Relaxed structures: Hf4ZrTiN6

One point defect at a time was put into Hf4ZrTiN6: Hf vacancy (site 1 of 2); Zr-on-Hf antisite (site 2 of 2). The perfect cell has 36 atoms. Its lattice was held, and the atoms relaxed.

A neutral Hf vacancy (site 1 of 2) in Hf4ZrTiN6 (P3), 36-atom cell, relaxed in r2SCAN:
35
Lattice="-2.703 -4.6818 5.3941 5.4061 0 5.3941 -2.703 4.6818 5.3941" pbc="T T T"
N -0.942 -1.533 4.023
N 1.799 0.02 4.023
N -0.879 1.549 4.055
Zr 0.019 -3.075 5.427
Hf 2.656 -1.553 5.43
Ti 0.031 -0.048 5.435
Zr -2.692 1.588 5.415
Hf -0.029 3.126 5.413
Ti -2.691 4.663 5.416
N -0.991 -1.531 6.683
N 1.82 0.059 6.685
N -0.863 1.524 6.756
Hf -1.783 -3.066 8.081
Hf -1.762 -0.053 8.085
Hf 3.548 0.014 8.082
Hf 0.932 1.494 8.086
Hf -1.81 3.133 8.11
N -0.86 1.521 9.426
N 1.889 -3.242 9.496
N -0.992 -1.53 9.486
N -3.624 -0.009 9.456
N 1.818 0.061 9.485
N 1.791 3.146 9.455
Zr 0.022 -3.07 10.737
Hf 2.648 -1.555 10.735
Ti 0.023 -0.038 10.743
N 1.832 -3.147 12.139
N -0.923 -1.539 12.143
N 1.793 0 12.144
N -0.818 1.45 12.073
N -3.614 0.015 12.153
N 1.767 3.152 12.152
Hf 0.893 -1.553 13.471
Hf -1.755 0.039 13.482
Hf 0.852 1.538 13.481

A neutral Hf vacancy (site 1 of 2) in Hf4ZrTiN6 (P3), 36-atom cell, relaxed in PBEsol:
35
Lattice="-2.6868 -4.6537 5.3582 5.3737 0 5.3582 -2.6868 4.6537 5.3582" pbc="T T T"
N -0.923 -1.521 4.005
N 1.779 0.014 4.004
N -0.872 1.533 4.033
Zr 0.014 -3.066 5.391
Hf 2.651 -1.545 5.393
Ti 0.02 -0.03 5.397
Zr -2.679 1.572 5.378
Hf -0.022 3.107 5.377
Ti -2.678 4.641 5.381
N -0.969 -1.518 6.638
N 1.798 0.052 6.64
N -0.861 1.516 6.705
Hf -1.766 -3.047 8.029
Hf -1.751 -0.05 8.032
Hf 3.524 0.009 8.029
Hf 0.924 1.487 8.033
Hf -1.798 3.112 8.057
N 1.874 -3.219 9.435
N -0.968 -1.516 9.423
N -3.605 -0.007 9.396
N 1.795 0.051 9.422
N -0.86 1.515 9.369
N 1.786 3.129 9.395
Zr 0.019 -3.06 10.666
Hf 2.641 -1.547 10.664
Ti 0.018 -0.028 10.664
N -0.819 1.446 11.991
N 1.819 -3.128 12.056
N -0.906 -1.527 12.057
N -3.6 0.01 12.066
N 1.774 -0.004 12.058
N 1.769 3.135 12.065
Hf 0.889 -1.546 13.386
Hf -1.75 0.042 13.392
Hf 0.847 1.533 13.391

A neutral Zr-on-Hf antisite (site 2 of 2) in Hf4ZrTiN6 (P3), 36-atom cell, relaxed in r2SCAN:
{"group": "R3", "cell": {"a": 9.364, "c": 16.182}, "sites": [["Hf", "3a", 0, 0, 0], ["Hf", "3a", 0, 0, 0.3332], ["Hf", "9b", 0.11, 0.5558, 0.5001], ["Hf", "9b", 0.1102, 0.5558, 0.8332], ["Hf", "9b", 0.1103, 0.5559, 0.1668], ["N", "9b", 0.2181, 0.7756, 0.2499], ["N", "9b", 0.2181, 0.7756, 0.4168], ["N", "9b", 0.2192, 0.7747, 0.7496], ["N", "9b", 0.2193, 0.7746, 0.5838], ["N", "9b", 0.2194, 0.7745, 0.0829], ["N", "9b", 0.2194, 0.7746, 0.9169], ["Ti", "9b", 0.0002, 0.6667, 0], ["Zr", "3a", 0, 0, 0.6667], ["Zr", "9b", 0, 0.3332, 0.3333]]}

A neutral Zr-on-Hf antisite (site 2 of 2) in Hf4ZrTiN6 (P3), 36-atom cell, relaxed in PBEsol:
{"group": "R3", "cell": {"a": 9.307, "c": 16.074}, "sites": [["Hf", "3a", 0, 0, 0], ["Hf", "3a", 0, 0, 0.3333], ["Hf", "9b", 0.1102, 0.5557, 0.5], ["Hf", "9b", 0.1104, 0.5557, 0.8332], ["Hf", "9b", 0.1105, 0.5558, 0.1668], ["N", "9b", 0.2177, 0.7755, 0.2503], ["N", "9b", 0.2178, 0.7754, 0.4165], ["N", "9b", 0.2187, 0.7747, 0.7493], ["N", "9b", 0.2187, 0.7746, 0.584], ["N", "9b", 0.2189, 0.7746, 0.0827], ["N", "9b", 0.2189, 0.7746, 0.9172], ["Ti", "9b", 0, 0.6669, 0.3334], ["Zr", "3a", 0, 0, 0.6668], ["Zr", "9b", 0.0001, 0.3332, 0.3333]]}
